Crystal record: In2GaSb3 (I-4m2)

This crystal was modelled from In2GaN3 (I-4m2; itself made from InN by substitution) by replacing N by Sb.

Method
We optimised the atoms and lattice with plane-wave PBEsol in VASP, keeping the symmetry. We then ran the hybrid HSE06 (VASP) on the result. For comparison we relaxed it with the machine-learned potential PET-MAD-S 1.6 and r2SCAN (VASP).

Computing times, on virtual CPUs of a shared server
Method | k-points | One run
PBEsol (VASP) | 6×6×6 | 2.1 min on 1 CPU
r2SCAN (VASP) | 6×6×6 | 3.6 min on 4 CPUs
HSE06 (VASP) | 4×4×4 | 9.8 min on 12 CPUs
PET-MAD-S 1.6 | n/a | under 1 s on 1 CPU
One run is the wall time to compute the 6-atom cell from scratch, at fixed geometry with those k-points, plus any analysis of its bands, orbitals and charges, which differs between methods.

Structure
The crystal is tetragonal (I-4m2). Its primitive cell in POSCAR format:
In2GaSb3
1.0
0 -4.518 0
-4.518 0 0
2.259 -2.259 -9.5767
Sb Ga In
3 1 2
Direct
0.25 0.25 0.5
0.5761 0.9239 0.8479
0.9239 0.5761 0.1521
0 0 0
0.3368 0.6632 0.3265
0.6632 0.3368 0.6735

In has 4 Sb at 2.80 to 2.81 Å; Ga has 4 Sb at 2.69 Å.

Properties
Band gap (eV): PBEsol gives 0.00, HSE06 gives 0.42, r2SCAN gives 0.00
Formation energy (eV/atom): PBEsol gives −0.074, PET-MAD-S 1.6 gives −0.222, r2SCAN gives −0.224
Volume per atom (Å³): PBEsol gives 32.58, PET-MAD-S 1.6 gives 32.93, r2SCAN gives 33.08
Bulk modulus (GPa): PBEsol gives 45, PET-MAD-S 1.6 gives 44
Highest TO phonon at Γ (cm⁻¹): PBEsol gives 198, PET-MAD-S 1.6 gives 203

It has no band gap in PBEsol.

Stability
At 0 K, PBEsol finds no imaginary vibration at the zone centre.